Relaxed structures: GaAlO3

In GaAlO3, every Ga atom was replaced by Sc, In or Bi. Each began in the structure of GaAlO3, and the atoms and the lattice relaxed within its symmetry.

BiAlO3 (C2/m), relaxed in PBE (VASP):
{"group": "C2/m", "cell": {"a": 12.329, "b": 3.123, "c": 7.036, "beta": 106.28}, "sites": [["Al", "4i", 0.1702, 0.5, 0.3455], ["Bi", "4i", 0.116, 0, 0.8209], ["O", "4i", 0.0132, 0.5, 0.2378], ["O", "4i", 0.1696, 0, 0.5206], ["O", "4i", 0.1925, 0, 0.1747]]}

ScAlO3 (C2/m), held on the lattice of GaAlO3, relaxed in PBE (VASP):
{"group": "C2/m", "cell": {"a": 12.164, "b": 2.992, "c": 5.785, "beta": 104.26}, "sites": [["Al", "4i", 0.1671, 0.5, 0.3241], ["O", "4i", 0.0104, 0.5, 0.248], ["O", "4i", 0.1735, 0, 0.5442], ["O", "4i", 0.184, 0, 0.1315], ["Sc", "4i", 0.0949, 0, 0.8034]]}
